Relaxed structures: LaRuAsO

The amount of Zr in LaRuAsO was varied, by putting it in place of one La atom in cells of 32 and 16 atoms. In each cell the atoms and the lattice relaxed.

LaRuAsO (P4/nmm), relaxed in BEEF-vdW (VASP):
{"group": "P4/nmm", "origin": 2, "cell": {"a": 4.168, "c": 8.53}, "sites": [["As", "2c", 0.25, 0.25, 0.1518], ["La", "2c", 0.25, 0.25, 0.6404], ["O", "2b", 0.25, 0.75, 0.5], ["Ru", "2a", 0.25, 0.75, 0]]}

LaRuAsO (P4/nmm), relaxed in HSE06 (our DFT code):
{"group": "P4/nmm", "origin": 2, "cell": {"a": 4.117, "c": 8.515}, "sites": [["As", "2c", 0.25, 0.25, 0.1461], ["La", "2c", 0.25, 0.25, 0.6395], ["O", "2b", 0.25, 0.75, 0.5], ["Ru", "2a", 0.25, 0.75, 0]]}

LaRuAsO (P4/nmm), relaxed in HISS (our DFT code):
{"group": "P4/nmm", "origin": 2, "cell": {"a": 4.118, "c": 8.473}, "sites": [["As", "2c", 0.25, 0.25, 0.1433], ["La", "2c", 0.25, 0.25, 0.64], ["O", "2b", 0.25, 0.75, 0.5], ["Ru", "2a", 0.25, 0.75, 0]]}

Zr substituting for La in LaRuAsO (P4/nmm), 12.5% Zr, relaxed in r2SCAN (our DFT code):
{"group": "I4mm", "cell": {"a": 8.223, "c": 16.765}, "sites": [["As", "2a", 0, 0, 0.4227], ["As", "2a", 0, 0, 0.9265], ["As", "4b", 0, 0.5, 0.4248], ["As", "8c", 0.248, 0.248, 0.5767], ["La", "2a", 0, 0, 0.679], ["La", "4b", 0, 0.5, 0.1756], ["La", "8c", 0.2496, 0.2496, 0.3216], ["O", "8d", 0, 0.2309, 0.2429], ["O", "8d", 0, 0.2544, 0.7509], ["Ru", "8d", 0, 0.2492, 0.4993], ["Ru", "8d", 0, 0.2493, 0.003], ["Zr", "2a", 0, 0, 0.1932]]}

Zr substituting for La in LaRuAsO (P4/nmm), 12.5% Zr, relaxed in PBEsol (our DFT code):
{"group": "I4mm", "cell": {"a": 8.168, "c": 16.453}, "sites": [["As", "2a", 0, 0, 0.4207], ["As", "2a", 0, 0, 0.9246], ["As", "4b", 0, 0.5, 0.423], ["As", "8c", 0.248, 0.248, 0.5789], ["La", "2a", 0, 0, 0.6788], ["La", "4b", 0, 0.5, 0.1754], ["La", "8c", 0.2491, 0.2491, 0.322], ["O", "8d", 0, 0.2316, 0.2425], ["O", "8d", 0, 0.2541, 0.7511], ["Ru", "8d", 0, 0.2492, 0.4993], ["Ru", "8d", 0, 0.2493, 0.0032], ["Zr", "2a", 0, 0, 0.1912]]}

Zr substituting for La in LaRuAsO (P4/nmm), 12.5% Zr, relaxed in BEEF-vdW (VASP):
{"group": "I4mm", "cell": {"a": 8.31, "c": 16.696}, "sites": [["As", "2a", 0, 0, 0.421], ["As", "2a", 0, 0, 0.925], ["As", "4b", 0, 0.5, 0.4232], ["As", "8c", 0.2478, 0.2478, 0.5783], ["La", "2a", 0, 0, 0.679], ["La", "4b", 0, 0.5, 0.1751], ["La", "8c", 0.2496, 0.2496, 0.3219], ["O", "8d", 0, 0.2309, 0.2428], ["O", "8d", 0, 0.2546, 0.751], ["Ru", "8d", 0, 0.2492, 0.4991], ["Ru", "8d", 0, 0.2493, 0.0031], ["Zr", "2a", 0, 0, 0.193]]}

Zr substituting for La in LaRuAsO (P4/nmm), 12.5% Zr, relaxed in HSE06 (our DFT code):
{"group": "I4mm", "cell": {"a": 8.214, "c": 16.611}, "sites": [["As", "2a", 0, 0, 0.4235], ["As", "2a", 0, 0, 0.9278], ["As", "4b", 0, 0.5, 0.4259], ["As", "8c", 0.2479, 0.2479, 0.5754], ["La", "2a", 0, 0, 0.6792], ["La", "4b", 0, 0.5, 0.1756], ["La", "8c", 0.2496, 0.2496, 0.3217], ["O", "8d", 0, 0.2305, 0.2428], ["O", "8d", 0, 0.2545, 0.7509], ["Ru", "8d", 0, 0.2491, 0.4992], ["Ru", "8d", 0, 0.2493, 0.0031], ["Zr", "2a", 0, 0, 0.1935]]}

Zr substituting for La in LaRuAsO (P4/nmm), 12.5% Zr, relaxed in HISS (our DFT code):
{"group": "I4mm", "cell": {"a": 8.214, "c": 16.533}, "sites": [["As", "2a", 0, 0, 0.4246], ["As", "2a", 0, 0, 0.9291], ["As", "4b", 0, 0.5, 0.4269], ["As", "8c", 0.2479, 0.2479, 0.5741], ["La", "2a", 0, 0, 0.679], ["La", "4b", 0, 0.5, 0.1755], ["La", "8c", 0.2496, 0.2496, 0.3221], ["O", "8d", 0, 0.2302, 0.2427], ["O", "8d", 0, 0.2544, 0.7509], ["Ru", "8d", 0, 0.2491, 0.4992], ["Ru", "8d", 0, 0.2493, 0.0031], ["Zr", "2a", 0, 0, 0.1936]]}

Zr substituting for La in LaRuAsO (P4/nmm), 25% Zr, relaxed in r2SCAN (our DFT code):
{"group": "I4mm", "cell": {"a": 5.801, "c": 16.351}, "sites": [["As", "2a", 0, 0, 0.1748], ["As", "2a", 0, 0, 0.6719], ["As", "4b", 0, 0.5, 0.329], ["La", "2a", 0, 0, 0.4231], ["La", "4b", 0, 0.5, 0.0736], ["O", "8c", 0.2331, 0.2331, 0.9937], ["Ru", "8c", 0.248, 0.248, 0.7522], ["Zr", "2a", 0, 0, 0.9417]]}

Zr substituting for La in LaRuAsO (P4/nmm), 25% Zr, relaxed in PBEsol (our DFT code):
{"group": "I4mm", "cell": {"a": 5.767, "c": 16.033}, "sites": [["As", "2a", 0, 0, 0.1732], ["As", "2a", 0, 0, 0.6701], ["As", "4b", 0, 0.5, 0.3314], ["La", "2a", 0, 0, 0.4233], ["La", "4b", 0, 0.5, 0.0735], ["O", "8c", 0.2335, 0.2335, 0.9935], ["Ru", "8c", 0.2479, 0.2479, 0.7524], ["Zr", "2a", 0, 0, 0.94]]}

Zr substituting for La in LaRuAsO (P4/nmm), 25% Zr, relaxed in BEEF-vdW (VASP):
{"group": "I4mm", "cell": {"a": 5.86, "c": 16.297}, "sites": [["As", "2a", 0, 0, 0.1732], ["As", "2a", 0, 0, 0.6699], ["As", "4b", 0, 0.5, 0.3305], ["La", "2a", 0, 0, 0.4229], ["La", "4b", 0, 0.5, 0.0743], ["O", "8c", 0.2333, 0.2333, 0.9937], ["Ru", "8c", 0.2479, 0.2479, 0.752], ["Zr", "2a", 0, 0, 0.9418]]}

Zr substituting for La in LaRuAsO (P4/nmm), 25% Zr, relaxed in HSE06 (our DFT code):
{"group": "I4mm", "cell": {"a": 5.79, "c": 16.205}, "sites": [["As", "2a", 0, 0, 0.1752], ["As", "2a", 0, 0, 0.6729], ["As", "4b", 0, 0.5, 0.3278], ["La", "2a", 0, 0, 0.4233], ["La", "4b", 0, 0.5, 0.0739], ["O", "8c", 0.2329, 0.2329, 0.9936], ["Ru", "8c", 0.2482, 0.2482, 0.7522], ["Zr", "2a", 0, 0, 0.942]]}

Zr substituting for La in LaRuAsO (P4/nmm), 25% Zr, relaxed in HISS (our DFT code):
{"group": "I4mm", "cell": {"a": 5.786, "c": 16.139}, "sites": [["As", "2a", 0, 0, 0.176], ["As", "2a", 0, 0, 0.6738], ["As", "4b", 0, 0.5, 0.3265], ["La", "2a", 0, 0, 0.4234], ["La", "4b", 0, 0.5, 0.0744], ["O", "8c", 0.2326, 0.2326, 0.9935], ["Ru", "8c", 0.2483, 0.2483, 0.7523], ["Zr", "2a", 0, 0, 0.9421]]}
